Relaxed structures: CaTi2IrO8

One point defect at a time was put into CaTi2IrO8: O vacancy (next to 2 Ti); Ir-on-Ti antisite; O interstitial. The perfect cell has 24 atoms. Its lattice was held, and the atoms relaxed.

CaTi2IrO8 (Cmmm), relaxed in r2SCAN:
{"group": "Cmmm", "cell": {"a": 6.5, "b": 6.743, "c": 6.275}, "sites": [["Ca", "2a", 0, 0, 0], ["Ir", "2d", 0, 0, 0.5], ["O", "4i", 0, 0.3247, 0], ["O", "4j", 0, 0.2823, 0.5], ["O", "8o", 0.2147, 0, 0.288], ["Ti", "4l", 0, 0.5, 0.2347]]}

CaTi2IrO8 (Cmmm), relaxed in PBEsol:
{"group": "Cmmm", "cell": {"a": 6.505, "b": 6.713, "c": 6.225}, "sites": [["Ca", "2a", 0, 0, 0], ["Ir", "2d", 0, 0, 0.5], ["O", "4i", 0, 0.324, 0], ["O", "4j", 0, 0.2861, 0.5], ["O", "8o", 0.2138, 0, 0.2884], ["Ti", "4l", 0, 0.5, 0.2365]]}

A neutral O vacancy (next to 2 Ti) in CaTi2IrO8 (Cmmm), 24-atom cell, relaxed in r2SCAN:
{"group": "Imm2", "cell": {"a": 6.5, "b": 12.551, "c": 6.743}, "sites": [["Ca", "2a", 0, 0, 0.0122], ["Ca", "2b", 0, 0.5, 0.9162], ["Ir", "4d", 0, 0.2535, 0.01], ["O", "2a", 0, 0, 0.3351], ["O", "2a", 0, 0, 0.69], ["O", "2b", 0, 0.5, 0.5673], ["O", "4d", 0, 0.2478, 0.2993], ["O", "4d", 0, 0.2567, 0.7154], ["O", "8e", 0.2084, 0.1462, 0], ["O", "8e", 0.2107, 0.3648, 0.0159], ["Ti", "4d", 0, 0.1141, 0.5151], ["Ti", "4d", 0, 0.3518, 0.506]]}

A neutral O vacancy (next to 2 Ti) in CaTi2IrO8 (Cmmm), 24-atom cell, relaxed in PBEsol:
{"group": "Imm2", "cell": {"a": 6.505, "b": 12.451, "c": 6.713}, "sites": [["Ca", "2a", 0, 0, 0.0116], ["Ca", "2b", 0, 0.5, 0.9171], ["Ir", "4d", 0, 0.2533, 0.0097], ["O", "2a", 0, 0, 0.3335], ["O", "2a", 0, 0, 0.6901], ["O", "2b", 0, 0.5, 0.5695], ["O", "4d", 0, 0.2482, 0.2989], ["O", "4d", 0, 0.2561, 0.7159], ["O", "8e", 0.2089, 0.146, 0.0008], ["O", "8e", 0.2109, 0.3646, 0.0152], ["Ti", "4d", 0, 0.1143, 0.514], ["Ti", "4d", 0, 0.3519, 0.5066]]}

A neutral Ir-on-Ti antisite in CaTi2IrO8 (Cmmm), 24-atom cell, relaxed in r2SCAN:
24
Lattice="6.4997 0 0 0 -6.7425 0 -3.2498 3.3713 -6.2753" pbc="T T T"
O 3.25 -1.185 -6.268
O 3.25 1.185 -6.268
O 0 -2.217 -6.225
O 0 2.217 -6.225
Ti 3.25 0 -4.789
Ir 0 -3.371 -4.634
O -1.878 -3.371 -4.52
O 1.878 -3.371 -4.52
O -1.392 0 -4.483
O 1.392 0 -4.483
Ir 3.25 -3.371 -3.162
Ir 0 0 -3.166
O 0 -4.777 -3.114
O 0 -1.966 -3.114
O 3.25 -1.43 -3.119
O 3.25 1.43 -3.119
O 1.87 -3.371 -1.808
O 4.63 -3.371 -1.808
O 1.393 0 -1.839
O 5.106 0 -1.839
Ti 0 -3.371 -1.47
Ti 3.25 0 -1.53
Ca 0 0 -0.073
Ca 3.25 -3.371 -0.005

A neutral Ir-on-Ti antisite in CaTi2IrO8 (Cmmm), 24-atom cell, relaxed in PBEsol:
24
Lattice="6.505 0 0 0 -6.7127 0 -3.2525 3.3564 -6.2254" pbc="T T T"
O 0 -2.207 -6.17
O 3.252 -1.185 -6.217
O 3.252 1.185 -6.217
O 0 2.207 -6.17
Ti 3.252 0 -4.748
Ir 0 -3.356 -4.585
O -1.881 -3.356 -4.489
O 1.881 -3.356 -4.489
O -1.393 0 -4.449
O 1.393 0 -4.449
O 0 -4.755 -3.085
Ir 3.252 -3.356 -3.138
O 0 -1.958 -3.085
O 3.252 -1.416 -3.091
Ir 0 0 -3.141
O 3.252 1.416 -3.091
O 1.869 -3.356 -1.795
O 4.636 -3.356 -1.795
O 1.394 0 -1.826
O 5.111 0 -1.826
Ti 0 -3.356 -1.463
Ti 3.252 0 -1.526
Ca 0 0 -0.074
Ca 3.252 -3.356 -0.008

A neutral O interstitial in CaTi2IrO8 (Cmmm), 24-atom cell, relaxed in r2SCAN:
25
Lattice="6.4997 0 0 0 -6.7425 0 -3.2498 3.3713 -6.2753" pbc="T T T"
O -2.786 1.259 -6.102
Ti -0.052 -3.304 -4.823
Ti 3.248 -0.16 -4.645
O -1.909 -3.316 -4.533
O 1.82 -3.33 -4.504
O -1.343 -0.045 -4.504
O 1.365 -0.022 -4.437
O 3.192 1.392 -3.271
O -0.011 -4.742 -3.191
Ir 3.219 -3.43 -3.204
O 3.247 -1.449 -3.155
Ir -0.03 0.049 -3.151
O -0.02 -1.911 -3.09
O 4.585 -3.568 -1.948
O 5.049 0.152 -1.87
O 1.887 -3.434 -1.839
O 1.347 0.103 -1.809
Ti 0 -3.345 -1.601
Ti 3.196 0.11 -1.474
O 5.662 -2.028 -0.451
Ca 6.431 -6.648 -0.049
O 3.225 -5.472 -0.013
O 6.389 -4.443 -0.005
Ca 3.373 -3.27 -0.046
O 3.162 -1.092 -0.029

A neutral O interstitial in CaTi2IrO8 (Cmmm), 24-atom cell, relaxed in PBEsol:
25
Lattice="6.505 0 0 0 -6.7127 0 -3.2525 3.3564 -6.2254" pbc="T T T"
O -2.795 1.255 -6.071
Ti -0.052 -3.29 -4.779
Ti 3.254 -0.163 -4.602
O -1.912 -3.3 -4.499
O 1.818 -3.307 -4.466
O -1.345 -0.045 -4.476
O 1.369 -0.027 -4.398
O 3.195 1.377 -3.256
O -0.01 -4.71 -3.171
Ir 3.222 -3.416 -3.176
O -0.021 -1.905 -3.059
O 3.253 -1.44 -3.116
Ir -0.03 0.052 -3.126
O 4.595 -3.564 -1.928
O 5.052 0.155 -1.857
O 1.892 -3.427 -1.819
O 1.349 0.108 -1.792
Ti 0 -3.326 -1.592
Ti 3.196 0.107 -1.466
O 5.656 -2.008 -0.444
Ca 6.434 -6.613 -0.049
O 3.226 -5.445 -0.012
O 6.391 -4.424 -0.006
Ca 3.389 -3.26 -0.046
O 3.162 -1.097 -0.028
